Na5Mn7O16 (P2/m)

The starting structure is Materials Project mp-764328.

VASP relaxed the atoms and the lattice in PBE+U, with PBE PAW potentials (O, Na_pv, Mn_pv), a 520 eV cutoff, Gaussian smearing of 0.05 eV, U = 3.9 eV on Mn d and 4×4×3 k-points along the computed cell's own vectors. r2SCAN was run once at that geometry, with no U, from the same starting spins. The spins are collinear and spin–orbit coupling is left out, so no moment has an orbital part. An atom's moment is the part within a sphere round it, so the atoms' moments needn't add up to the cell's. In a test, such moments on V to Ni lay typically 0.2 to 0.4 μB from measured ordered moments. In a test, a search of spin orders like the one below ended with antiparallel spins for three in four known antiferromagnets, and with parallel ones for seven in eight ferromagnets.

Computing times, on virtual CPUs of a shared server
Method | k-points | Work | Runs | Total CPU time
PBE+U (VASP) | 4×4×3 | 1 cell of 28 atoms, relaxed | 4 | 3 h
r2SCAN (VASP) | 4×4×3 | 1 cell of 28 atoms, fixed geometry | 1 | 95 min
A total includes any relaxation, mostly from another method's geometry, and further runs for band edges, spin states, other properties or references, whose cells and meshes can differ.

A machine-learned potential finds that the relaxed structure, once disturbed, distorts and gains about 6 meV per atom or more. The PBE+U formation energy is against the pure elements, each relaxed by the same method but with no U on Mn. It includes the fitted corrections of Wang et al. (2021) that the Materials Project uses: −0.687 eV for each O and −1.668 eV for each Mn. In a test on known compounds, such values lay typically 0.05 eV per atom from measured enthalpies, and over 0.18 in one case of ten. It doesn't show whether the crystal is stable against other compounds.

The crystal is monoclinic (P2/m). Its 28-atom cell in POSCAR format:
Na5Mn7O16
1.0
6.2144 0 -0.0182
0 5.9662 0
-0.3286 0 8.8339
O Na Mn
16 5 7
Direct
0.488 0.5 0.7214
0.0746 0.5 0.7474
0.4891 0 0.7728
0.0861 0 0.7353
0.29 0.7713 0.9596
0.29 0.2287 0.9596
0.71 0.2287 0.0404
0.71 0.7713 0.0404
0.9139 0 0.2647
0.5109 0 0.2272
0.9254 0.5 0.2526
0.512 0.5 0.2786
0.7413 0.7093 0.4789
0.7413 0.2907 0.4789
0.2587 0.2907 0.5211
0.2587 0.7093 0.5211
0.7672 0 0.6269
0.7732 0.5 0.8824
0 0 0
0.2268 0.5 0.1176
0.2328 0 0.3731
0.2755 0.249 0.7497
0.2755 0.751 0.7497
0.5 0 0
0.7245 0.751 0.2503
0.7245 0.249 0.2503
0.5 0.5 0.5
0 0.5 0.5

Spin moments in μB, in the same order of atoms:
PBE+U: −0.11 −0.05 −0.14 −0.10 −0.06 −0.06 −0.06 −0.06 −0.10 −0.14 −0.05 −0.11 −0.13 −0.13 −0.13 −0.13 0.00 0.00 0.01 0.00 0.00 3.20 3.20 3.19 3.20 3.20 3.31 4.00
r2SCAN: −0.03 0.03 −0.06 0.00 0.04 0.04 0.04 0.04 0.00 −0.06 0.03 −0.03 −0.06 −0.06 −0.06 −0.06 0.00 0.00 0.01 0.00 0.00 2.95 2.95 2.95 2.95 2.95 3.06 3.85

Property | Method and value
Net spin moment of the 28-atom cell | PBE+U gives 22.00 μB, r2SCAN gives 22.00 μB
Formation energy | PBE+U gives −1.922 eV/atom
Volume | PBE+U gives 11.70 Å³ per atom

In PBE+U the state given has parallel spins, and a gap at the computed k-points. Its spins started with sizes of 5 μB on Mn. The crystal was first relaxed from a start with parallel spins, and two other patterns of signs were then tried at that geometry. The first state is the one given. The nearest other had antiparallel spins that don't cancel, with a net moment of 14.00 μB for this cell, and lay 11 meV per atom of Mn above it. An order that wasn't tried may lie lower. The relaxation kept the symmetry of the atoms and their starting spins. Any distortions of under 0.02 Å were then averaged out.